Relaxed structures: K4NiP2S8

In K4NiP2S8, every P atom was replaced by As or Sb. Each began in the structure of K4NiP2S8, and the atoms and the lattice relaxed within its symmetry.

K4NiP2S8 (P-1), relaxed in BEEF-vdW (VASP):
{"group": "P-1", "cell": {"a": 6.656, "b": 7.175, "c": 9.064, "alpha": 85.1, "beta": 78.26, "gamma": 80.08}, "sites": [["K", "2i", 0.2456, 0.3112, 0.1276], ["K", "2i", 0.2921, 0.757, 0.4868], ["Ni", "1a", 0, 0, 0], ["P", "2i", 0.1708, 0.2394, 0.7266], ["S", "2i", 0.1325, 0.7863, 0.1624], ["S", "2i", 0.216, 0.2209, 0.5007], ["S", "2i", 0.2631, 0.4747, 0.7807], ["S", "2i", 0.3014, 0.9958, 0.8387]]}

K4NiP2S8 (P-1), relaxed in HISS+SOC (our DFT code):
{"group": "P-1", "cell": {"a": 6.463, "b": 6.866, "c": 9.132, "alpha": 85.27, "beta": 81.86, "gamma": 84.6}, "sites": [["K", "2i", 0.2601, 0.7684, 0.5064], ["K", "2i", 0.2855, 0.3361, 0.1397], ["Ni", "1a", 0, 0, 0], ["P", "2i", 0.1696, 0.2616, 0.7459], ["S", "2i", 0.1319, 0.8066, 0.1763], ["S", "2i", 0.2248, 0.5226, 0.8085], ["S", "2i", 0.2372, 0.2446, 0.5255], ["S", "2i", 0.3106, 0.0371, 0.8685]]}

K4NiP2S8 (P-1), relaxed in LDA (CP2K):
{"group": "P-1", "cell": {"a": 6.17, "b": 6.611, "c": 8.741, "alpha": 87.35, "beta": 81.79, "gamma": 84.83}, "sites": [["K", "2i", 0.2525, 0.7802, 0.5193], ["K", "2i", 0.2923, 0.3338, 0.1409], ["Ni", "1a", 0, 0, 0], ["P", "2i", 0.1697, 0.2713, 0.7417], ["S", "2i", 0.1441, 0.8156, 0.1782], ["S", "2i", 0.217, 0.5412, 0.8219], ["S", "2i", 0.2419, 0.2612, 0.5093], ["S", "2i", 0.3188, 0.0336, 0.863]]}

K4NiSb2S8 (P-1), relaxed in HSE06 (our DFT code):
{"group": "P-1", "cell": {"a": 6.664, "b": 7.168, "c": 9.557, "alpha": 83.81, "beta": 83.46, "gamma": 82.53}, "sites": [["K", "2i", 0.2599, 0.7837, 0.5078], ["K", "2i", 0.2928, 0.3363, 0.1288], ["Ni", "1a", 0, 0, 0], ["S", "2i", 0.157, 0.8139, 0.1718], ["S", "2i", 0.2181, 0.5603, 0.809], ["S", "2i", 0.2419, 0.2514, 0.4975], ["S", "2i", 0.3094, 0.0216, 0.8873], ["Sb", "2i", 0.1668, 0.2739, 0.7385]]}

K4NiSb2S8 (P-1), relaxed in PBEsol (our DFT code):
{"group": "P-1", "cell": {"a": 6.446, "b": 6.906, "c": 9.522, "alpha": 83.88, "beta": 84.45, "gamma": 83.53}, "sites": [["K", "2i", 0.2579, 0.7862, 0.5057], ["K", "2i", 0.2925, 0.3371, 0.1291], ["Ni", "1a", 0, 0, 0], ["S", "2i", 0.1636, 0.8218, 0.1715], ["S", "2i", 0.2167, 0.5855, 0.8126], ["S", "2i", 0.2428, 0.2689, 0.492], ["S", "2i", 0.3125, 0.0215, 0.8902], ["Sb", "2i", 0.1687, 0.2862, 0.7362]]}

K4NiSb2S8 (P-1), relaxed in r2SCAN (our DFT code):
{"group": "P-1", "cell": {"a": 6.56, "b": 7.126, "c": 9.394, "alpha": 84.78, "beta": 82.99, "gamma": 82.39}, "sites": [["K", "2i", 0.2584, 0.7891, 0.5127], ["K", "2i", 0.2993, 0.3318, 0.129], ["Ni", "1a", 0, 0, 0], ["S", "2i", 0.1628, 0.8192, 0.1716], ["S", "2i", 0.2135, 0.5657, 0.815], ["S", "2i", 0.2415, 0.2605, 0.4878], ["S", "2i", 0.311, 0.0203, 0.8807], ["Sb", "2i", 0.1645, 0.2792, 0.7354]]}

K4NiSb2S8 (P-1), relaxed in BEEF-vdW (VASP):
{"group": "P-1", "cell": {"a": 6.681, "b": 7.216, "c": 9.635, "alpha": 84.29, "beta": 84.04, "gamma": 83.14}, "sites": [["K", "2i", 0.2587, 0.7831, 0.512], ["K", "2i", 0.2857, 0.335, 0.131], ["Ni", "1a", 0, 0, 0], ["S", "2i", 0.156, 0.8195, 0.1738], ["S", "2i", 0.2268, 0.5567, 0.8118], ["S", "2i", 0.2434, 0.2533, 0.4929], ["S", "2i", 0.3083, 0.0126, 0.8848], ["Sb", "2i", 0.1717, 0.2708, 0.7362]]}

K4NiSb2S8 (P-1), relaxed in r2SCAN+rVV10 (our DFT code):
{"group": "P-1", "cell": {"a": 6.463, "b": 7.047, "c": 9.231, "alpha": 85.3, "beta": 82.3, "gamma": 82.04}, "sites": [["K", "2i", 0.2575, 0.7958, 0.5154], ["K", "2i", 0.3085, 0.3328, 0.1265], ["Ni", "1a", 0, 0, 0], ["S", "2i", 0.1693, 0.8206, 0.1723], ["S", "2i", 0.2053, 0.5743, 0.8194], ["S", "2i", 0.2416, 0.2688, 0.4809], ["S", "2i", 0.3148, 0.0234, 0.8756], ["Sb", "2i", 0.1604, 0.2861, 0.7334]]}

K4NiSb2S8 (P-1), relaxed in HISS+SOC (our DFT code):
{"group": "P-1", "cell": {"a": 6.619, "b": 7.119, "c": 9.479, "alpha": 83.92, "beta": 83.16, "gamma": 82.26}, "sites": [["K", "2i", 0.26, 0.7857, 0.5078], ["K", "2i", 0.3012, 0.3356, 0.1298], ["Ni", "1a", 0, 0, 0], ["S", "2i", 0.1589, 0.8115, 0.1722], ["S", "2i", 0.2123, 0.5643, 0.8105], ["S", "2i", 0.241, 0.2552, 0.4978], ["S", "2i", 0.311, 0.0268, 0.8858], ["Sb", "2i", 0.1639, 0.2779, 0.7391]]}

K4NiSb2S8 (P-1), relaxed in LDA (CP2K):
{"group": "P-1", "cell": {"a": 6.266, "b": 6.732, "c": 9.284, "alpha": 84.23, "beta": 84.15, "gamma": 83.12}, "sites": [["K", "2i", 0.2567, 0.7954, 0.5058], ["K", "2i", 0.3024, 0.3392, 0.1288], ["Ni", "1a", 0, 0, 0], ["S", "2i", 0.1718, 0.822, 0.1738], ["S", "2i", 0.2054, 0.6052, 0.8166], ["S", "2i", 0.2445, 0.2809, 0.4817], ["S", "2i", 0.3195, 0.0297, 0.8886], ["Sb", "2i", 0.1655, 0.2992, 0.7323]]}

K4NiSb2S8 (P-1), held on the lattice of K4NiP2S8, relaxed in PBEsol (our DFT code):
{"group": "P-1", "cell": {"a": 6.342, "b": 6.789, "c": 8.98, "alpha": 86.35, "beta": 81.7, "gamma": 84.76}, "sites": [["K", "2i", 0.2533, 0.8065, 0.5167], ["K", "2i", 0.3159, 0.3396, 0.1268], ["Ni", "1a", 0, 0, 0], ["S", "2i", 0.1703, 0.8349, 0.1742], ["S", "2i", 0.1933, 0.6038, 0.8296], ["S", "2i", 0.2504, 0.2871, 0.4725], ["S", "2i", 0.32, 0.0351, 0.8748], ["Sb", "2i", 0.1613, 0.3015, 0.7328]]}

K4NiSb2S8 (P-1), held on the lattice of K4NiP2S8, relaxed in r2SCAN (our DFT code):
{"group": "P-1", "cell": {"a": 6.45, "b": 6.911, "c": 8.976, "alpha": 86.3, "beta": 79.9, "gamma": 83.4}, "sites": [["K", "2i", 0.2568, 0.8054, 0.5152], ["K", "2i", 0.3219, 0.3321, 0.1202], ["Ni", "1a", 0, 0, 0], ["S", "2i", 0.1706, 0.8287, 0.1722], ["S", "2i", 0.1942, 0.5891, 0.8255], ["S", "2i", 0.2476, 0.2816, 0.4696], ["S", "2i", 0.318, 0.0323, 0.8642], ["Sb", "2i", 0.1571, 0.2966, 0.7303]]}

K4NiSb2S8 (P-1), held on the lattice of K4NiP2S8, relaxed in BEEF-vdW (VASP):
{"group": "P-1", "cell": {"a": 6.655, "b": 7.176, "c": 9.063, "alpha": 85.09, "beta": 78.27, "gamma": 80.09}, "sites": [["K", "2i", 0.2638, 0.8059, 0.5102], ["K", "2i", 0.3248, 0.3273, 0.1105], ["Ni", "1a", 0, 0, 0], ["S", "2i", 0.1724, 0.8148, 0.1657], ["S", "2i", 0.1932, 0.5777, 0.8173], ["S", "2i", 0.2418, 0.2718, 0.4663], ["S", "2i", 0.3125, 0.0287, 0.8596], ["Sb", "2i", 0.1503, 0.2962, 0.7275]]}

K4NiSb2S8 (P-1), held on the lattice of K4NiP2S8, relaxed in r2SCAN+rVV10 (our DFT code):
{"group": "P-1", "cell": {"a": 6.355, "b": 6.811, "c": 8.867, "alpha": 87.04, "beta": 79.47, "gamma": 83.65}, "sites": [["K", "2i", 0.2552, 0.81, 0.5174], ["K", "2i", 0.3299, 0.3345, 0.1168], ["Ni", "1a", 0, 0, 0], ["S", "2i", 0.1751, 0.8331, 0.1738], ["S", "2i", 0.1863, 0.5987, 0.83], ["S", "2i", 0.2496, 0.2885, 0.4648], ["S", "2i", 0.322, 0.0352, 0.8598], ["Sb", "2i", 0.1546, 0.3018, 0.7291]]}

K4NiSb2S8 (P-1), held on the lattice of K4NiP2S8, relaxed in HISS+SOC (our DFT code):
{"group": "P-1", "cell": {"a": 6.462, "b": 6.865, "c": 9.13, "alpha": 85.29, "beta": 81.85, "gamma": 84.62}, "sites": [["K", "2i", 0.259, 0.7978, 0.5106], ["K", "2i", 0.3107, 0.3365, 0.1313], ["Ni", "1a", 0, 0, 0], ["S", "2i", 0.1648, 0.8226, 0.1753], ["S", "2i", 0.205, 0.585, 0.8198], ["S", "2i", 0.2456, 0.276, 0.4828], ["S", "2i", 0.3186, 0.0366, 0.8753], ["Sb", "2i", 0.1623, 0.2908, 0.7347]]}
